Relaxed structures: MnSe

In MnSe, every Mn atom was replaced by Zn or Cd. Each began in the structure of MnSe, and the atoms and the lattice relaxed within its symmetry.

MnSe (P63mc), spin-polarized, not the ground state, relaxed in PBE (VASP):
{"group": "P6_3mc", "cell": {"a": 4.216, "c": 6.806}, "sites": [["Mn", "2b", "1/3", "2/3", 0.9988], ["Se", "2b", "1/3", "2/3", 0.3772]]}

ZnSe (P63mc), held on the lattice of MnSe, relaxed in PBE (VASP):
{"group": "P6_3mc", "cell": {"a": 4.216, "c": 6.806}, "sites": [["Se", "2b", "1/3", "2/3", 0.3763], ["Zn", "2b", "1/3", "2/3", 0.9997]]}
